Relaxed structures: B5N2P2As

In B5N2P2As, one B atom in 25 (next to 2 N) was replaced by Al, Si or Zn. All runs used one cell of 50 atoms, in which the atoms and the lattice relaxed.

B5N2P2As (I-4m2), relaxed in r2SCAN+D3(BJ):
{"group": "I-4m2", "cell": {"a": 2.996, "c": 21.247}, "sites": [["As", "2c", 0, 0.5, 0.25], ["B", "2a", 0, 0, 0], ["B", "4e", 0, 0, 0.1897], ["B", "4e", 0, 0, 0.3902], ["N", "4f", 0, 0.5, 0.65], ["P", "4f", 0, 0.5, 0.0544]]}

Al substituting for B (next to 2 N) in B5N2P2As (I-4m2), 1 in 25, relaxed in r2SCAN:
50
Lattice="3.0246 -6.0713 0 6.0478 3.0349 0 1.5116 4.5531 10.7055" pbc="T T T"
B 6.039 -3.025 0.018
B 6.057 3.024 0.018
P 3.024 -1.518 1.145
P 3.02 -4.554 1.161
P 6.046 -1.512 1.16
P 3.028 1.518 1.161
P 6.05 1.511 1.16
B 4.538 -1.518 2.334
B 7.562 -1.519 2.332
B 1.512 1.518 2.337
B 4.534 1.518 2.332
B 7.558 1.517 2.334
N 4.541 -3.03 3.187
N 1.508 -0.006 3.187
N 4.537 -0.028 3.188
N 7.559 0.027 3.188
N 4.536 3.035 3.174
B 3.013 -3.017 4.04
B 6.059 -3.021 4.035
B 3.035 -0.02 4.04
B 6.037 3.02 4.035
B 6.048 -0.001 4.056
As 3.093 1.519 5.253
As 5.978 4.551 5.253
As 3.024 -1.518 5.355
As 6.024 -1.513 5.351
As 6.072 1.512 5.351
B 4.556 1.523 6.626
B 4.515 4.547 6.626
B 4.526 -1.431 6.668
B 7.57 1.43 6.668
Al 7.56 4.553 6.877
N 4.535 0.039 7.489
N 7.561 -0.04 7.489
N 4.536 3.035 7.487
N 7.562 2.771 7.569
N 1.509 3.299 7.569
B 3.041 -0.049 8.382
B 6.048 -0.001 8.358
B 9.055 0.048 8.382
B 6.02 2.979 8.375
B 3.052 3.091 8.375
P 3.008 1.52 9.519
P 6.063 4.55 9.519
P 6.034 1.5 9.564
P 9.072 1.517 9.594
P 3.037 4.57 9.564
B 4.522 1.505 10.701
B 4.549 4.565 10.701
B 7.56 4.553 10.699

Al substituting for B (next to 2 N) in B5N2P2As (I-4m2), 1 in 25, relaxed in PBEsol:
50
Lattice="2.9993 -6.0479 0 5.9979 3.0235 0 1.4993 4.5357 10.6837" pbc="T T T"
B 5.988 -3.012 0.022
B 6.008 3.011 0.022
P 2.999 -1.512 1.137
P 2.992 -4.536 1.158
P 5.997 -1.504 1.161
P 3.006 1.512 1.158
P 5.999 1.503 1.161
B 4.499 -1.512 2.338
B 7.501 -1.508 2.344
B 1.499 1.512 2.341
B 4.496 1.507 2.344
B 7.498 1.512 2.338
N 4.503 -3.019 3.178
N 1.495 -0.006 3.178
N 4.497 -0.027 3.181
N 7.5 0.026 3.181
N 4.498 3.024 3.173
B 3.001 -3.005 4.014
B 6.005 -3.008 4.012
B 2.997 -0.019 4.014
B 5.998 0 4.029
B 5.992 3.007 4.012
As 3.055 1.514 5.242
As 5.942 4.533 5.242
As 2.999 -1.512 5.339
As 5.978 -1.505 5.335
As 6.018 1.504 5.335
B 4.512 1.528 6.634
B 4.485 4.52 6.634
B 4.489 -1.399 6.67
B 7.507 1.398 6.67
Al 7.497 4.535 6.917
N 7.499 -0.054 7.475
N 4.497 0.054 7.475
N 4.498 3.024 7.469
N 7.499 2.726 7.56
N 1.497 3.321 7.56
B 5.998 0 8.329
B 5.979 2.96 8.343
B 3.018 3.087 8.343
B 3.01 -0.054 8.351
B 8.986 0.053 8.351
P 2.975 1.516 9.486
P 5.985 1.492 9.544
P 6.022 4.531 9.486
P 3.012 4.555 9.544
P 8.997 1.511 9.576
B 4.479 1.498 10.674
B 4.518 4.549 10.674
B 7.497 4.535 10.678

Al substituting for B (next to 2 N) in B5N2P2As (I-4m2), 1 in 25, relaxed in r2SCAN+D3(BJ):
50
Lattice="3.0126 -6.0501 0 6.024 3.0245 0 1.5057 4.5373 10.6684" pbc="T T T"
B 6.015 -3.014 0.019
B 6.033 3.013 0.019
P 3.012 -1.513 1.14
P 3.008 -4.538 1.156
P 6.022 -1.506 1.157
P 3.017 1.513 1.156
P 6.026 1.505 1.157
B 4.52 -1.513 2.327
B 7.532 -1.513 2.326
B 1.506 1.512 2.33
B 4.516 1.512 2.326
B 7.529 1.512 2.327
N 4.522 -3.02 3.176
N 1.502 -0.006 3.176
N 4.519 -0.027 3.177
N 7.529 0.026 3.177
N 4.518 3.025 3.165
B 3.004 -3.006 4.024
B 6.034 -3.01 4.02
B 3.02 -0.019 4.024
B 6.024 0 4.039
B 6.014 3.009 4.02
As 3.078 1.514 5.237
As 5.958 4.535 5.237
As 3.012 -1.513 5.336
As 6.001 -1.507 5.331
As 6.047 1.506 5.331
B 4.508 -1.422 6.646
B 7.54 1.421 6.646
B 4.537 1.519 6.605
B 4.498 4.53 6.605
Al 7.53 4.537 6.863
N 4.517 0.042 7.463
N 7.531 -0.043 7.463
N 7.532 2.757 7.544
N 4.518 3.025 7.46
N 1.504 3.293 7.544
B 6.024 0 8.328
B 5.997 2.968 8.344
B 3.038 3.081 8.344
B 3.029 -0.049 8.351
B 9.02 0.048 8.351
P 2.995 1.515 9.484
P 6.011 1.495 9.531
P 6.041 4.534 9.484
P 3.025 4.554 9.531
P 9.036 1.512 9.561
B 4.504 1.5 10.663
B 4.532 4.549 10.663
B 7.53 4.537 10.661

Si substituting for B (next to 2 N) in B5N2P2As (I-4m2), 1 in 25, relaxed in r2SCAN:
50
Lattice="3.0263 -6.0781 0 6.0622 3.0439 0 1.518 4.561 10.6497" pbc="T T T"
B 3.019 -3.047 0.005
B 6.052 -3.024 0.01
B 3.039 0.011 0.005
B 6.068 3.032 0.01
P 3.024 -4.562 1.158
P 3.029 -1.518 1.15
P 6.058 -1.508 1.156
P 3.035 1.526 1.158
P 6.063 1.516 1.156
B 4.545 -1.502 2.323
B 7.576 -1.517 2.322
B 1.516 1.521 2.325
B 4.545 1.524 2.322
B 7.576 1.51 2.323
N 4.546 -3.037 3.184
N 1.513 0 3.184
N 4.543 -0.015 3.179
N 7.578 0.023 3.179
N 4.547 3.043 3.175
B 3.042 -3.017 4.016
B 6.046 -3.017 4.017
B 3.016 -0.019 4.016
B 6.06 0.004 4.029
B 6.074 3.024 4.017
As 3.11 1.522 5.245
As 5.984 4.564 5.245
As 3.029 -1.518 5.325
As 6.037 -1.506 5.32
As 6.083 1.513 5.32
B 4.538 -1.422 6.618
B 7.583 1.43 6.618
B 4.571 1.531 6.603
B 4.524 4.555 6.603
Si 7.578 4.565 6.782
N 4.549 0.038 7.453
N 7.572 -0.03 7.453
N 7.57 2.844 7.5
N 4.547 3.043 7.453
N 1.524 3.242 7.5
B 3.086 -0.024 8.341
B 6.06 0.004 8.323
B 9.035 0.032 8.341
B 6.009 3.004 8.34
B 3.085 3.081 8.34
P 3.026 1.527 9.474
P 6.049 1.509 9.51
P 9.091 1.526 9.522
P 3.045 4.577 9.51
P 6.068 4.559 9.474
B 7.578 4.565 10.637

Si substituting for B (next to 2 N) in B5N2P2As (I-4m2), 1 in 25, relaxed in PBEsol:
50
Lattice="3.0037 -6.0514 0 6.02 3.0319 0 1.5081 4.5416 10.6291" pbc="T T T"
B 6.008 -3.01 0.015
B 6.027 3.02 0.015
P 3.007 -1.511 1.143
P 2.998 -4.541 1.157
P 6.016 -1.5 1.159
P 3.017 1.519 1.157
P 6.019 1.51 1.159
B 4.51 -1.501 2.331
B 7.523 -1.505 2.337
B 1.506 1.515 2.331
B 4.512 1.515 2.337
B 7.525 1.511 2.331
N 4.513 -3.023 3.175
N 1.502 0.001 3.175
N 4.507 -0.013 3.174
N 7.528 0.023 3.174
N 4.516 3.031 3.175
B 3.024 -3.004 3.995
B 6.001 -3.002 3.998
B 2.991 -0.018 3.995
B 6.017 0.005 4.007
B 6.034 3.012 3.998
As 3.083 1.517 5.237
As 5.948 4.544 5.237
As 3.007 -1.511 5.313
As 5.994 -1.496 5.308
As 6.041 1.506 5.308
B 4.505 -1.393 6.617
B 7.53 1.403 6.617
B 4.537 1.535 6.604
B 4.495 4.526 6.604
Si 7.526 4.547 6.808
N 7.52 -0.044 7.437
N 4.515 0.054 7.437
N 4.516 3.031 7.434
N 7.515 2.79 7.49
N 1.516 3.271 7.49
B 3.046 -0.029 8.307
B 6.017 0.005 8.292
B 8.989 0.039 8.307
B 5.983 2.982 8.305
B 3.048 3.079 8.305
P 2.994 1.523 9.441
P 6.038 4.538 9.441
P 6.006 1.5 9.492
P 9.027 1.521 9.506
P 3.025 4.561 9.492
B 4.497 1.507 10.628
B 7.526 4.547 10.62
B 4.534 4.555 10.628

Si substituting for B (next to 2 N) in B5N2P2As (I-4m2), 1 in 25, relaxed in r2SCAN+D3(BJ):
50
Lattice="3.0142 -6.0566 0 6.0385 3.0333 0 1.5121 4.545 10.6135" pbc="T T T"
B 3.006 -3.037 0.004
B 6.029 -3.014 0.011
B 3.029 0.011 0.004
B 6.044 3.022 0.011
P 3.017 -1.513 1.145
P 3.011 -4.546 1.154
P 6.034 -1.503 1.152
P 3.023 1.521 1.154
P 6.039 1.511 1.152
B 4.526 -1.498 2.316
B 7.546 -1.51 2.317
B 1.51 1.516 2.318
B 4.527 1.518 2.317
B 7.547 1.506 2.316
N 4.528 -3.026 3.172
N 1.507 0.001 3.172
N 4.524 -0.014 3.168
N 7.549 0.022 3.168
N 4.529 3.032 3.166
B 3.031 -3.007 4.001
B 6.022 -3.006 4.002
B 3.004 -0.019 4.001
B 6.037 0.004 4.014
B 6.051 3.014 4.002
As 3.096 1.517 5.228
As 5.963 4.548 5.228
As 3.017 -1.513 5.306
As 6.013 -1.5 5.301
As 6.06 1.508 5.301
B 4.52 -1.414 6.597
B 7.553 1.422 6.597
B 4.553 1.527 6.582
B 4.506 4.538 6.582
Si 7.549 4.549 6.768
N 4.531 0.04 7.427
N 7.542 -0.032 7.427
N 4.529 3.032 7.427
N 7.541 2.829 7.475
N 1.518 3.236 7.475
B 3.07 -0.024 8.31
B 6.037 0.004 8.293
B 9.003 0.032 8.31
B 5.988 2.993 8.309
B 3.071 3.072 8.309
P 3.013 1.522 9.44
P 6.046 4.542 9.44
P 6.026 1.504 9.478
P 9.056 1.521 9.49
P 3.033 4.561 9.478
B 7.549 4.549 10.601

Zn substituting for B (next to 2 N) in B5N2P2As (I-4m2), 1 in 25, relaxed in r2SCAN:
50
Lattice="2.988 -6.08 0 5.9759 3.04 0 1.4939 4.56 10.7936" pbc="T T T"
B 5.962 -3.031 0.032
B 5.976 0 0.003
B 5.989 3.031 0.032
P 2.988 -1.52 1.139
P 2.981 -4.558 1.165
P 5.973 -1.512 1.165
P 2.995 1.518 1.165
P 5.979 1.512 1.165
B 4.483 -1.52 2.342
B 7.471 -1.526 2.343
B 1.494 1.52 2.343
B 4.481 1.526 2.343
B 7.469 1.52 2.342
N 4.486 -3.024 3.2
N 1.49 -0.016 3.2
N 4.484 -0.038 3.207
N 7.468 0.038 3.207
N 4.482 3.04 3.186
B 5.981 -3.023 4.043
B 5.971 3.023 4.043
B 2.977 -3.013 4.053
B 2.999 -0.027 4.053
B 5.976 0 4.074
As 3.035 1.52 5.251
As 5.929 4.56 5.251
As 2.988 -1.52 5.394
As 5.973 -1.518 5.378
As 5.978 1.518 5.378
B 4.461 1.541 6.708
B 4.503 4.539 6.708
B 4.481 -1.406 6.769
B 7.471 1.406 6.769
Zn 7.47 4.56 6.925
N 4.482 3.04 7.546
N 7.475 -0.061 7.555
N 4.477 0.061 7.555
N 7.465 2.703 7.686
N 1.499 3.377 7.686
B 5.976 0 8.439
B 9.009 0.06 8.467
B 5.993 2.967 8.453
B 8.919 2.98 8.467
B 2.97 3.113 8.453
P 2.957 1.525 9.589
P 6.007 4.555 9.589
P 5.957 1.497 9.655
P 8.964 1.52 9.694
P 3.007 4.583 9.655
B 4.454 1.504 10.787
B 4.509 4.576 10.787

Zn substituting for B (next to 2 N) in B5N2P2As (I-4m2), 1 in 25, relaxed in PBEsol:
50
Lattice="2.9667 -6.0521 0 5.9328 3.0258 0 1.4831 4.5389 10.7765" pbc="T T T"
B 5.919 -3.015 0.036
B 5.933 0 0.003
B 5.947 3.015 0.036
P 2.967 -1.513 1.135
P 2.958 -4.538 1.166
P 5.931 -1.503 1.167
P 2.975 1.512 1.166
P 5.934 1.503 1.167
B 4.449 -1.513 2.349
B 7.417 1.513 2.349
B 7.418 -1.512 2.357
B 1.483 1.513 2.352
B 4.448 1.512 2.357
N 4.453 -3.01 3.193
N 1.48 -0.016 3.193
N 4.45 -0.037 3.201
N 7.416 0.037 3.201
N 4.45 3.026 3.184
B 2.963 -2.998 4.029
B 5.939 -3.007 4.02
B 2.97 -0.029 4.029
B 5.927 3.007 4.02
B 5.933 0 4.051
As 3.007 1.513 5.239
As 5.892 4.539 5.239
As 2.967 -1.513 5.382
As 5.934 -1.51 5.366
As 5.932 1.51 5.366
B 4.421 1.537 6.713
B 4.478 4.514 6.713
B 4.45 -1.387 6.768
B 7.416 1.386 6.768
Zn 7.416 4.539 6.937
N 7.424 -0.069 7.545
N 4.442 0.069 7.545
N 4.45 3.026 7.535
N 7.411 2.68 7.677
N 1.489 3.372 7.677
B 5.933 0 8.415
B 8.937 0.06 8.441
B 5.945 2.951 8.429
B 8.862 2.966 8.441
B 2.955 3.101 8.429
P 2.934 1.519 9.568
P 5.914 1.489 9.639
P 5.965 4.533 9.568
P 2.985 4.563 9.639
P 8.899 1.513 9.677
B 4.419 1.495 10.771
B 4.48 4.557 10.771

Zn substituting for B (next to 2 N) in B5N2P2As (I-4m2), 1 in 25, relaxed in r2SCAN+D3(BJ):
50
Lattice="2.9757 -6.0595 0 5.9515 3.0299 0 1.4879 4.5447 10.7571" pbc="T T T"
B 5.938 -3.02 0.032
B 5.951 0 0.003
B 5.965 3.02 0.032
P 2.976 -1.515 1.134
P 2.968 -4.543 1.161
P 5.949 -1.506 1.161
P 2.983 1.514 1.161
P 5.954 1.507 1.161
B 4.464 -1.514 2.335
B 7.441 -1.518 2.338
B 1.488 1.515 2.337
B 4.462 1.519 2.338
B 7.439 1.514 2.335
N 4.467 -3.013 3.189
N 1.484 -0.017 3.189
N 4.465 -0.037 3.196
N 7.438 0.037 3.196
N 4.464 3.03 3.178
B 2.968 -3.003 4.037
B 5.956 -3.012 4.029
B 2.984 -0.027 4.037
B 5.947 3.012 4.029
B 5.951 0 4.059
As 3.017 1.515 5.234
As 5.91 4.545 5.234
As 2.976 -1.515 5.375
As 5.951 -1.512 5.359
As 5.952 1.513 5.359
B 4.464 -1.399 6.745
B 7.439 1.4 6.745
B 4.44 1.536 6.687
B 4.488 4.524 6.687
Zn 7.439 4.545 6.912
N 7.446 -0.063 7.53
N 4.457 0.063 7.53
N 4.464 3.03 7.52
N 7.434 2.692 7.66
N 1.493 3.368 7.66
B 5.951 0 8.409
B 8.967 0.06 8.436
B 5.966 2.957 8.423
B 8.887 2.97 8.436
B 2.961 3.103 8.423
P 2.945 1.52 9.556
P 5.933 1.492 9.622
P 5.982 4.539 9.556
P 2.994 4.567 9.622
P 8.927 1.515 9.661
B 4.436 1.498 10.751
B 4.492 4.561 10.751
